Relaxed structures: ScB2

The amount of Pb in ScB2 was varied, by putting it in place of one Sc atom in cells of 72, 48 and 24 atoms. In each cell the atoms and the lattice relaxed.

Pb substituting for Sc in ScB2 (P6/mmm), 4.17% Pb, relaxed in r2SCAN (our DFT code):
{"group": "R-3m", "cell": {"a": 10.878, "c": 21.4}, "sites": [["B", "36i", 0.0003, 0.3327, 0.0831], ["B", "36i", 0.0003, 0.1671, 0.7488], ["B", "36i", 0.0004, 0.1697, 0.0902], ["B", "36i", 0.0004, 0.1668, 0.5837], ["Pb", "3a", 0, 0, 0], ["Sc", "3b", 0, 0, 0.5], ["Sc", "6c", 0, 0, 0.1684], ["Sc", "6c", 0, 0, 0.3332], ["Sc", "9d", 0, 0.5, 0.5], ["Sc", "9e", 0, 0.5, 0], ["Sc", "18h", 0.0018, 0.5009, 0.1658], ["Sc", "18h", 0.0021, 0.5011, 0.6666]]}

Pb substituting for Sc in ScB2 (P6/mmm), 4.17% Pb, relaxed in PBEsol (our DFT code):
{"group": "R-3m", "cell": {"a": 10.821, "c": 21.129}, "sites": [["B", "36i", 0.0003, 0.1672, 0.7489], ["B", "36i", 0.0003, 0.3329, 0.0831], ["B", "36i", 0.0004, 0.1667, 0.5838], ["B", "36i", 0.0004, 0.1697, 0.0901], ["Pb", "3a", 0, 0, 0], ["Sc", "3b", 0, 0, 0.5], ["Sc", "6c", 0, 0, 0.1687], ["Sc", "6c", 0, 0, 0.3331], ["Sc", "9d", 0, 0.5, 0.5], ["Sc", "9e", 0, 0.5, 0], ["Sc", "18h", 0.0019, 0.501, 0.1659], ["Sc", "18h", 0.0021, 0.5011, 0.6666]]}

Pb substituting for Sc in ScB2 (P6/mmm), 4.17% Pb, relaxed in r2SCAN+SOC (our DFT code):
{"group": "R-3m", "cell": {"a": 10.876, "c": 21.399}, "sites": [["B", "36i", 0.0003, 0.3326, 0.0831], ["B", "36i", 0.0004, 0.1672, 0.7488], ["B", "36i", 0.0004, 0.1697, 0.0903], ["B", "36i", 0.0004, 0.1668, 0.5838], ["Pb", "3a", 0, 0, 0], ["Sc", "3b", 0, 0, 0.5], ["Sc", "6c", 0, 0, 0.1684], ["Sc", "6c", 0, 0, 0.3331], ["Sc", "9d", 0, 0.5, 0.5], ["Sc", "9e", 0, 0.5, 0], ["Sc", "18h", 0.0018, 0.5009, 0.1658], ["Sc", "18h", 0.0024, 0.5012, 0.6666]]}

Pb substituting for Sc in ScB2 (P6/mmm), 4.17% Pb, relaxed in HSE06 (our DFT code):
{"group": "R-3m", "cell": {"a": 10.857, "c": 21.303}, "sites": [["B", "36i", 0.0003, 0.3326, 0.083], ["B", "36i", 0.0003, 0.1695, 0.0903], ["B", "36i", 0.0004, 0.1672, 0.7488], ["B", "36i", 0.0004, 0.1668, 0.5837], ["Pb", "3a", 0, 0, 0], ["Sc", "3b", 0, 0, 0.5], ["Sc", "6c", 0, 0, 0.1683], ["Sc", "6c", 0, 0, 0.3331], ["Sc", "9d", 0, 0.5, 0.5], ["Sc", "9e", 0, 0.5, 0], ["Sc", "18h", 0.0017, 0.5008, 0.1658], ["Sc", "18h", 0.0019, 0.5009, 0.6666]]}

Pb substituting for Sc in ScB2 (P6/mmm), 6.25% Pb, relaxed in r2SCAN (our DFT code):
{"group": "Fmmm", "cell": {"a": 10.871, "b": 12.55, "c": 14.353}, "sites": [["B", "16n", 0.1678, 0, 0.3758], ["B", "16n", 0.1697, 0, 0.1339], ["B", "32p", 0.0834, 0.1252, 0.3768], ["B", "32p", 0.0848, 0.1271, 0.1343], ["B", "32p", 0.1663, 0.2497, 0.1244], ["Pb", "4a", 0, 0, 0], ["Sc", "4b", 0, 0, 0.5], ["Sc", "8c", 0, 0.25, 0.25], ["Sc", "8h", 0, 0.2493, 0], ["Sc", "8i", 0, 0, 0.2519], ["Sc", "16k", 0.25, 0.1259, 0.25], ["Sc", "16o", 0.249, 0.125, 0]]}

Pb substituting for Sc in ScB2 (P6/mmm), 6.25% Pb, relaxed in PBEsol (our DFT code):
{"group": "Fmmm", "cell": {"a": 10.814, "b": 12.485, "c": 14.162}, "sites": [["B", "16n", 0.1677, 0, 0.3757], ["B", "16n", 0.1695, 0, 0.1338], ["B", "32p", 0.0834, 0.1252, 0.3768], ["B", "32p", 0.0848, 0.1271, 0.1341], ["B", "32p", 0.1664, 0.2498, 0.1243], ["Pb", "4a", 0, 0, 0], ["Sc", "4b", 0, 0, 0.5], ["Sc", "8c", 0, 0.25, 0.25], ["Sc", "8h", 0, 0.2492, 0], ["Sc", "8i", 0, 0, 0.2524], ["Sc", "16k", 0.25, 0.1261, 0.25], ["Sc", "16o", 0.249, 0.125, 0]]}

Pb substituting for Sc in ScB2 (P6/mmm), 6.25% Pb, relaxed in r2SCAN+SOC (our DFT code):
{"group": "Fmmm", "cell": {"a": 10.869, "b": 12.547, "c": 14.351}, "sites": [["B", "16n", 0.1678, 0, 0.3758], ["B", "16n", 0.1697, 0, 0.1339], ["B", "32p", 0.0834, 0.1252, 0.3768], ["B", "32p", 0.0848, 0.1271, 0.1344], ["B", "32p", 0.1663, 0.2497, 0.1243], ["Pb", "4a", 0, 0, 0], ["Sc", "4b", 0, 0, 0.5], ["Sc", "8c", 0, 0.25, 0.25], ["Sc", "8h", 0, 0.2492, 0], ["Sc", "8i", 0, 0, 0.252], ["Sc", "16k", 0.25, 0.126, 0.25], ["Sc", "16o", 0.2489, 0.1249, 0]]}

Pb substituting for Sc in ScB2 (P6/mmm), 6.25% Pb, relaxed in HSE06 (our DFT code):
{"group": "Fmmm", "cell": {"a": 10.853, "b": 12.526, "c": 14.277}, "sites": [["B", "16n", 0.168, 0, 0.3757], ["B", "16n", 0.1696, 0, 0.1337], ["B", "32p", 0.0835, 0.1252, 0.3768], ["B", "32p", 0.0848, 0.127, 0.1342], ["B", "32p", 0.1664, 0.2496, 0.1243], ["Pb", "4a", 0, 0, 0], ["Sc", "4b", 0, 0, 0.5], ["Sc", "8c", 0, 0.25, 0.25], ["Sc", "8h", 0, 0.2497, 0], ["Sc", "8i", 0, 0, 0.2518], ["Sc", "16k", 0.25, 0.1259, 0.25], ["Sc", "16o", 0.2492, 0.125, 0]]}

Pb substituting for Sc in ScB2 (P6/mmm), 12.5% Pb, relaxed in r2SCAN (our DFT code):
{"group": "P6/mmm", "cell": {"a": 6.274, "c": 7.302}, "sites": [["B", "4h", "1/3", "2/3", 0.2498], ["B", "12o", 0.1693, 0.3385, 0.2664], ["Pb", "1a", 0, 0, 0], ["Sc", "1b", 0, 0, 0.5], ["Sc", "3f", 0, 0.5, 0], ["Sc", "3g", 0, 0.5, 0.5]]}

Pb substituting for Sc in ScB2 (P6/mmm), 12.5% Pb, relaxed in PBEsol (our DFT code):
{"group": "P6/mmm", "cell": {"a": 6.242, "c": 7.192}, "sites": [["B", "4h", "1/3", "2/3", 0.2495], ["B", "12o", 0.1693, 0.3387, 0.2659], ["Pb", "1a", 0, 0, 0], ["Sc", "1b", 0, 0, 0.5], ["Sc", "3f", 0, 0.5, 0], ["Sc", "3g", 0, 0.5, 0.5]]}

Pb substituting for Sc in ScB2 (P6/mmm), 12.5% Pb, relaxed in LDA (Quantum ESPRESSO):
{"group": "P6/mmm", "cell": {"a": 6.194, "c": 7.12}, "sites": [["B", "4h", "1/3", "2/3", 0.2493], ["B", "12o", 0.1694, 0.3388, 0.2655], ["Pb", "1a", 0, 0, 0], ["Sc", "1b", 0, 0, 0.5], ["Sc", "3f", 0, 0.5, 0], ["Sc", "3g", 0, 0.5, 0.5]]}

Pb substituting for Sc in ScB2 (P6/mmm), 12.5% Pb, relaxed in r2SCAN+SOC (our DFT code):
{"group": "P6/mmm", "cell": {"a": 6.27, "c": 7.309}, "sites": [["B", "4h", "1/3", "2/3", 0.2494], ["B", "12o", 0.1692, 0.3384, 0.2668], ["Pb", "1a", 0, 0, 0], ["Sc", "1b", 0, 0, 0.5], ["Sc", "3f", 0, 0.5, 0], ["Sc", "3g", 0, 0.5, 0.5]]}

Pb substituting for Sc in ScB2 (P6/mmm), 12.5% Pb, relaxed in HSE06 (our DFT code):
{"group": "P6/mmm", "cell": {"a": 6.263, "c": 7.261}, "sites": [["B", "4h", "1/3", "2/3", 0.2494], ["B", "12o", 0.1691, 0.3382, 0.2664], ["Pb", "1a", 0, 0, 0], ["Sc", "1b", 0, 0, 0.5], ["Sc", "3f", 0, 0.5, 0], ["Sc", "3g", 0, 0.5, 0.5]]}
